Relaxed structures: WSTe

Shear strain was applied to WSTe between [0001] and [1-100]. The strain is the decrease of the right angle between them, in hundredths of a radian. Indices refer to the conventional cell of the ordered crystal (R3m). Only the atoms relaxed in the strained cells.

WSTe (R3m), +0.75% shear strain between [0001] and [1-100], relaxed in PBE+D3(BJ) (VASP):
{"group": "Cm", "cell": {"a": 5.758, "b": 3.324, "c": 6.646, "beta": 106.36}, "sites": [["S", "2a", 0.2493, 0.5, 0.2534], ["Te", "2a", 0.0751, 0.5, 0.7192], ["W", "2a", 0.0069, 0, 0.0213]]}

WSTe (R3m), +1.5% shear strain between [0001] and [1-100], relaxed in PBE+D3(BJ) (VASP):
{"group": "Cm", "cell": {"a": 5.758, "b": 3.324, "c": 6.633, "beta": 105.96}, "sites": [["S", "2a", 0.2474, 0.5, 0.2534], ["Te", "2a", 0.0772, 0.5, 0.7192], ["W", "2a", 0.0067, 0, 0.0213]]}

WSTe (R3m), +2.25% shear strain between [0001] and [1-100], relaxed in PBE+D3(BJ) (VASP):
{"group": "Cm", "cell": {"a": 5.759, "b": 3.324, "c": 6.619, "beta": 105.56}, "sites": [["S", "2a", 0.2455, 0.5, 0.2534], ["Te", "2a", 0.0792, 0.5, 0.7192], ["W", "2a", 0.0066, 0, 0.0213]]}
